Relaxed structures: Cr5B3

Biaxial strain was applied to Cr5B3 in the (001) plane. Positive strain is tensile. The atoms and the rest of the lattice relaxed, so that the only stress is the imposed one.

Cr5B3 (I4/mcm), relaxed in r2SCAN (our DFT code):
{"group": "I4/mcm", "cell": {"a": 5.41, "c": 9.862}, "sites": [["B", "4a", 0, 0, 0.25], ["B", "8h", 0.118, 0.382, 0], ["Cr", "4c", 0, 0, 0], ["Cr", "16l", 0.1713, 0.3287, 0.3542]]}

Cr5B3 (I4/mcm), relaxed in PBEsol (our DFT code):
{"group": "I4/mcm", "cell": {"a": 5.386, "c": 9.845}, "sites": [["B", "4a", 0, 0, 0.25], ["B", "8h", 0.1186, 0.3814, 0], ["Cr", "4c", 0, 0, 0], ["Cr", "16l", 0.1708, 0.3292, 0.3538]]}

Cr5B3 (I4/mcm), relaxed in SCAN+rVV10 (VASP):
{"group": "I4/mcm", "cell": {"a": 5.394, "c": 9.811}, "sites": [["B", "4a", 0, 0, 0.25], ["B", "8h", 0.1177, 0.3823, 0], ["Cr", "4c", 0, 0, 0], ["Cr", "16l", 0.1722, 0.3278, 0.3535]]}

Cr5B3 (I4/mcm), relaxed in HSE06 (our DFT code):
{"group": "I4/mcm", "cell": {"a": 5.385, "c": 9.755}, "sites": [["B", "4a", 0, 0, 0.25], ["B", "8h", 0.1185, 0.3815, 0], ["Cr", "4c", 0, 0, 0], ["Cr", "16l", 0.1721, 0.3279, 0.3544]]}

Cr5B3 (I4/mcm), relaxed in HISS (our DFT code):
{"group": "I4/mcm", "cell": {"a": 5.374, "c": 9.67}, "sites": [["B", "4a", 0, 0, 0.25], ["B", "8h", 0.1182, 0.3818, 0], ["Cr", "4c", 0, 0, 0], ["Cr", "16l", 0.1733, 0.3267, 0.3546]]}

Cr5B3 (I4/mcm), -1.5% biaxial strain in the (001) plane, relaxed in r2SCAN (our DFT code):
{"group": "I4/mcm", "cell": {"a": 5.329, "c": 9.964}, "sites": [["B", "4a", 0, 0, 0.25], ["B", "8h", 0.1183, 0.3817, 0], ["Cr", "4c", 0, 0, 0], ["Cr", "16l", 0.1709, 0.3291, 0.3538]]}

Cr5B3 (I4/mcm), -1.5% biaxial strain in the (001) plane, relaxed in PBEsol (our DFT code):
{"group": "I4/mcm", "cell": {"a": 5.305, "c": 9.956}, "sites": [["B", "4a", 0, 0, 0.25], ["B", "8h", 0.1187, 0.3813, 0], ["Cr", "4c", 0, 0, 0], ["Cr", "16l", 0.1705, 0.3295, 0.3533]]}

Cr5B3 (I4/mcm), -1.5% biaxial strain in the (001) plane, relaxed in SCAN+rVV10 (VASP):
{"group": "I4/mcm", "cell": {"a": 5.313, "c": 9.916}, "sites": [["B", "4a", 0, 0, 0.25], ["B", "8h", 0.118, 0.382, 0], ["Cr", "4c", 0, 0, 0], ["Cr", "16l", 0.1715, 0.3285, 0.3531]]}

Cr5B3 (I4/mcm), -1.5% biaxial strain in the (001) plane, relaxed in HSE06 (our DFT code):
{"group": "I4/mcm", "cell": {"a": 5.304, "c": 9.85}, "sites": [["B", "4a", 0, 0, 0.25], ["B", "8h", 0.1187, 0.3813, 0], ["Cr", "4c", 0, 0, 0], ["Cr", "16l", 0.1713, 0.3287, 0.3542]]}

Cr5B3 (I4/mcm), -1.5% biaxial strain in the (001) plane, relaxed in HISS (our DFT code):
{"group": "I4/mcm", "cell": {"a": 5.294, "c": 9.756}, "sites": [["B", "4a", 0, 0, 0.25], ["B", "8h", 0.1185, 0.3815, 0], ["Cr", "4c", 0, 0, 0], ["Cr", "16l", 0.172, 0.328, 0.3546]]}

Cr5B3 (I4/mcm), -0.75% biaxial strain in the (001) plane, relaxed in r2SCAN (our DFT code):
{"group": "I4/mcm", "cell": {"a": 5.369, "c": 9.911}, "sites": [["B", "4a", 0, 0, 0.25], ["B", "8h", 0.1182, 0.3818, 0], ["Cr", "4c", 0, 0, 0], ["Cr", "16l", 0.1711, 0.3289, 0.354]]}

Cr5B3 (I4/mcm), -0.75% biaxial strain in the (001) plane, relaxed in PBEsol (our DFT code):
{"group": "I4/mcm", "cell": {"a": 5.346, "c": 9.898}, "sites": [["B", "4a", 0, 0, 0.25], ["B", "8h", 0.1186, 0.3814, 0], ["Cr", "4c", 0, 0, 0], ["Cr", "16l", 0.1707, 0.3293, 0.3535]]}

Cr5B3 (I4/mcm), -0.75% biaxial strain in the (001) plane, relaxed in SCAN+rVV10 (VASP):
{"group": "I4/mcm", "cell": {"a": 5.354, "c": 9.861}, "sites": [["B", "4a", 0, 0, 0.25], ["B", "8h", 0.1178, 0.3822, 0], ["Cr", "4c", 0, 0, 0], ["Cr", "16l", 0.1719, 0.3281, 0.3533]]}

Cr5B3 (I4/mcm), -0.75% biaxial strain in the (001) plane, relaxed in HSE06 (our DFT code):
{"group": "I4/mcm", "cell": {"a": 5.344, "c": 9.801}, "sites": [["B", "4a", 0, 0, 0.25], ["B", "8h", 0.1186, 0.3814, 0], ["Cr", "4c", 0, 0, 0], ["Cr", "16l", 0.1717, 0.3283, 0.3543]]}

Cr5B3 (I4/mcm), -0.75% biaxial strain in the (001) plane, relaxed in HISS (our DFT code):
{"group": "I4/mcm", "cell": {"a": 5.335, "c": 9.713}, "sites": [["B", "4a", 0, 0, 0.25], ["B", "8h", 0.1184, 0.3816, 0], ["Cr", "4c", 0, 0, 0], ["Cr", "16l", 0.1727, 0.3273, 0.3546]]}

Cr5B3 (I4/mcm), +0.75% biaxial strain in the (001) plane, relaxed in r2SCAN (our DFT code):
{"group": "I4/mcm", "cell": {"a": 5.451, "c": 9.816}, "sites": [["B", "4a", 0, 0, 0.25], ["B", "8h", 0.1179, 0.3821, 0], ["Cr", "4c", 0, 0, 0], ["Cr", "16l", 0.1716, 0.3284, 0.3543]]}

Cr5B3 (I4/mcm), +0.75% biaxial strain in the (001) plane, relaxed in PBEsol (our DFT code):
{"group": "I4/mcm", "cell": {"a": 5.426, "c": 9.796}, "sites": [["B", "4a", 0, 0, 0.25], ["B", "8h", 0.1185, 0.3815, 0], ["Cr", "4c", 0, 0, 0], ["Cr", "16l", 0.171, 0.329, 0.3539]]}

Cr5B3 (I4/mcm), +0.75% biaxial strain in the (001) plane, relaxed in SCAN+rVV10 (VASP):
{"group": "I4/mcm", "cell": {"a": 5.435, "c": 9.764}, "sites": [["B", "4a", 0, 0, 0.25], ["B", "8h", 0.1176, 0.3824, 0], ["Cr", "4c", 0, 0, 0], ["Cr", "16l", 0.1725, 0.3275, 0.3536]]}

Cr5B3 (I4/mcm), +0.75% biaxial strain in the (001) plane, relaxed in HSE06 (our DFT code):
{"group": "I4/mcm", "cell": {"a": 5.425, "c": 9.713}, "sites": [["B", "4a", 0, 0, 0.25], ["B", "8h", 0.1183, 0.3817, 0], ["Cr", "4c", 0, 0, 0], ["Cr", "16l", 0.1726, 0.3274, 0.3544]]}

Cr5B3 (I4/mcm), +0.75% biaxial strain in the (001) plane, relaxed in HISS (our DFT code):
{"group": "I4/mcm", "cell": {"a": 5.415, "c": 9.63}, "sites": [["B", "4a", 0, 0, 0.25], ["B", "8h", 0.1181, 0.3819, 0], ["Cr", "4c", 0, 0, 0], ["Cr", "16l", 0.1739, 0.3261, 0.3546]]}

Cr5B3 (I4/mcm), +1.5% biaxial strain in the (001) plane, relaxed in r2SCAN (our DFT code):
{"group": "I4/mcm", "cell": {"a": 5.491, "c": 9.773}, "sites": [["B", "4a", 0, 0, 0.25], ["B", "8h", 0.1178, 0.3822, 0], ["Cr", "4c", 0, 0, 0], ["Cr", "16l", 0.1718, 0.3282, 0.3545]]}

Cr5B3 (I4/mcm), +1.5% biaxial strain in the (001) plane, relaxed in PBEsol (our DFT code):
{"group": "I4/mcm", "cell": {"a": 5.467, "c": 9.75}, "sites": [["B", "4a", 0, 0, 0.25], ["B", "8h", 0.1183, 0.3817, 0], ["Cr", "4c", 0, 0, 0], ["Cr", "16l", 0.1711, 0.3289, 0.3541]]}

Cr5B3 (I4/mcm), +1.5% biaxial strain in the (001) plane, relaxed in SCAN+rVV10 (VASP):
{"group": "I4/mcm", "cell": {"a": 5.475, "c": 9.719}, "sites": [["B", "4a", 0, 0, 0.25], ["B", "8h", 0.1174, 0.3826, 0], ["Cr", "4c", 0, 0, 0], ["Cr", "16l", 0.1729, 0.3271, 0.3537]]}

Cr5B3 (I4/mcm), +1.5% biaxial strain in the (001) plane, relaxed in HSE06 (our DFT code):
{"group": "I4/mcm", "cell": {"a": 5.465, "c": 9.671}, "sites": [["B", "4a", 0, 0, 0.25], ["B", "8h", 0.1181, 0.3819, 0], ["Cr", "4c", 0, 0, 0], ["Cr", "16l", 0.1731, 0.3269, 0.3545]]}

Cr5B3 (I4/mcm), +1.5% biaxial strain in the (001) plane, relaxed in HISS (our DFT code):
{"group": "I4/mcm", "cell": {"a": 5.455, "c": 9.592}, "sites": [["B", "4a", 0, 0, 0.25], ["B", "8h", 0.118, 0.382, 0], ["Cr", "4c", 0, 0, 0], ["Cr", "16l", 0.1745, 0.3255, 0.3546]]}

Cr5B3 (I4/mcm), +1.5% biaxial strain in the (001) plane, other dimensions held, relaxed in r2SCAN (our DFT code):
{"group": "I4/mcm", "cell": {"a": 5.491, "c": 9.862}, "sites": [["B", "4a", 0, 0, 0.25], ["B", "8h", 0.1177, 0.3823, 0], ["Cr", "4c", 0, 0, 0], ["Cr", "16l", 0.1719, 0.3281, 0.3546]]}

Cr5B3 (I4/mcm), +1.5% biaxial strain in the (001) plane, other dimensions held, relaxed in PBEsol (our DFT code):
{"group": "I4/mcm", "cell": {"a": 5.467, "c": 9.845}, "sites": [["B", "4a", 0, 0, 0.25], ["B", "8h", 0.1182, 0.3818, 0], ["Cr", "4c", 0, 0, 0], ["Cr", "16l", 0.1713, 0.3287, 0.3542]]}

Cr5B3 (I4/mcm), +1.5% biaxial strain in the (001) plane, other dimensions held, relaxed in SCAN+rVV10 (VASP):
{"group": "I4/mcm", "cell": {"a": 5.475, "c": 9.811}, "sites": [["B", "4a", 0, 0, 0.25], ["B", "8h", 0.1173, 0.3827, 0], ["Cr", "4c", 0, 0, 0], ["Cr", "16l", 0.173, 0.327, 0.3539]]}

Cr5B3 (I4/mcm), +1.5% biaxial strain in the (001) plane, other dimensions held, relaxed in HSE06 (our DFT code):
{"group": "I4/mcm", "cell": {"a": 5.465, "c": 9.757}, "sites": [["B", "4a", 0, 0, 0.25], ["B", "8h", 0.118, 0.382, 0], ["Cr", "4c", 0, 0, 0], ["Cr", "16l", 0.1731, 0.3269, 0.3547]]}

Cr5B3 (I4/mcm), +1.5% biaxial strain in the (001) plane, other dimensions held, relaxed in HISS (our DFT code):
{"group": "I4/mcm", "cell": {"a": 5.455, "c": 9.67}, "sites": [["B", "4a", 0, 0, 0.25], ["B", "8h", 0.118, 0.382, 0], ["Cr", "4c", 0, 0, 0], ["Cr", "16l", 0.1745, 0.3255, 0.3548]]}
